Relaxed structures: Li2IrO3

A uniaxial stress strained Li2IrO3 along [001]. Positive strain is tensile. The atoms and the rest of the lattice relaxed, so that the only stress is the imposed one.

Li2IrO3 (C2/m), spin-polarized, unstable to distortion according to a learned potential, relaxed in vdW-DF-cx (SIESTA):
{"group": "C2/m", "cell": {"a": 9.874, "b": 5.994, "c": 5.336, "beta": 101.11}, "sites": [["Ir", "4i", 0.1513, 0.5, 0.2432], ["Li", "2a", 0, 0, 0], ["Li", "2c", 0, 0, 0.5], ["Li", "4i", 0.2488, 0, 0.2372], ["O", "4i", 0.1799, 0, 0.8502], ["O", "8j", 0.091, 0.2236, 0.2856]]}

Li2IrO3 (C2/m), +1% uniaxial strain along [001], spin-polarized, relaxed in PBEsol (VASP):
{"group": "C2/m", "cell": {"a": 9.848, "b": 5.968, "c": 5.307, "beta": 100.15}, "sites": [["Ir", "4i", 0.1512, 0.5, 0.2443], ["Li", "2a", 0, 0, 0], ["Li", "2c", 0, 0, 0.5], ["Li", "4i", 0.2367, 0, 0.2339], ["O", "4i", 0.1802, 0, 0.8536], ["O", "8j", 0.0901, 0.222, 0.2842]]}

Li2IrO3 (C2/m), +1% uniaxial strain along [001], spin-polarized, relaxed in vdW-DF-cx (SIESTA):
{"group": "C2/m", "cell": {"a": 9.843, "b": 5.988, "c": 5.388, "beta": 101.22}, "sites": [["Ir", "4i", 0.1512, 0.5, 0.2431], ["Li", "2a", 0, 0, 0], ["Li", "2c", 0, 0, 0.5], ["Li", "4i", 0.2498, 0, 0.2386], ["O", "4i", 0.1809, 0, 0.8542], ["O", "8j", 0.0909, 0.2234, 0.2863]]}

Li2IrO3 (C2/m), +2% uniaxial strain along [001], spin-polarized, relaxed in PBEsol (VASP):
{"group": "C2/m", "cell": {"a": 9.797, "b": 5.96, "c": 5.359, "beta": 100.37}, "sites": [["Ir", "4i", 0.1502, 0.5, 0.2424], ["Li", "2a", 0, 0, 0], ["Li", "2c", 0, 0, 0.5], ["Li", "4i", 0.238, 0, 0.2397], ["O", "4i", 0.1831, 0, 0.8639], ["O", "8j", 0.0895, 0.2219, 0.2864]]}

Li2IrO3 (C2/m), +2% uniaxial strain along [001], spin-polarized, relaxed in vdW-DF-cx (SIESTA):
{"group": "C2/m", "cell": {"a": 9.797, "b": 5.978, "c": 5.441, "beta": 101.56}, "sites": [["Ir", "4i", 0.1506, 0.5, 0.2411], ["Li", "2a", 0, 0, 0], ["Li", "2c", 0, 0, 0.5], ["Li", "4i", 0.249, 0.5, 0.7573], ["O", "4i", 0.1828, 0, 0.8616], ["O", "8j", 0.0906, 0.2233, 0.2877]]}

Li2IrO3 (C2/m), +3% uniaxial strain along [001], spin-polarized, relaxed in PBEsol (VASP):
{"group": "C2/m", "cell": {"a": 9.746, "b": 5.955, "c": 5.412, "beta": 100.42}, "sites": [["Ir", "4i", 0.1494, 0.5, 0.2413], ["Li", "2a", 0, 0, 0], ["Li", "2c", 0, 0, 0.5], ["Li", "4i", 0.239, 0, 0.2441], ["O", "4i", 0.1855, 0, 0.8721], ["O", "8j", 0.0891, 0.2217, 0.288]]}

Li2IrO3 (C2/m), +3% uniaxial strain along [001], spin-polarized, relaxed in vdW-DF-cx (SIESTA):
{"group": "C2/m", "cell": {"a": 9.749, "b": 5.97, "c": 5.494, "beta": 101.64}, "sites": [["Ir", "4i", 0.1501, 0.5, 0.2404], ["Li", "2a", 0, 0, 0], ["Li", "2c", 0, 0, 0.5], ["Li", "4i", 0.2479, 0.5, 0.7539], ["O", "4i", 0.1847, 0, 0.8683], ["O", "8j", 0.0902, 0.2232, 0.2891]]}

Li2IrO3 (C2/m), +3% uniaxial strain along [001], other dimensions held, spin-polarized, relaxed in PBEsol (VASP):
{"group": "C2/m", "cell": {"a": 9.892, "b": 5.973, "c": 5.412, "beta": 100.31}, "sites": [["Ir", "4i", 0.1514, 0.5, 0.2427], ["Li", "2a", 0, 0, 0], ["Li", "2c", 0, 0, 0.5], ["Li", "4i", 0.2368, 0, 0.2376], ["O", "4i", 0.1835, 0, 0.8636], ["O", "8j", 0.0905, 0.2226, 0.2853]]}

Li2IrO3 (C2/m), +3% uniaxial strain along [001], other dimensions held, spin-polarized, relaxed in vdW-DF-cx (SIESTA):
{"group": "C2/m", "cell": {"a": 9.895, "b": 5.993, "c": 5.494, "beta": 101.24}, "sites": [["Ir", "4i", 0.1521, 0.5, 0.2424], ["Li", "2a", 0, 0, 0], ["Li", "2c", 0, 0, 0.5], ["Li", "4i", 0.2492, 0, 0.2395], ["O", "4i", 0.1825, 0, 0.8593], ["O", "8j", 0.0915, 0.2239, 0.2861]]}
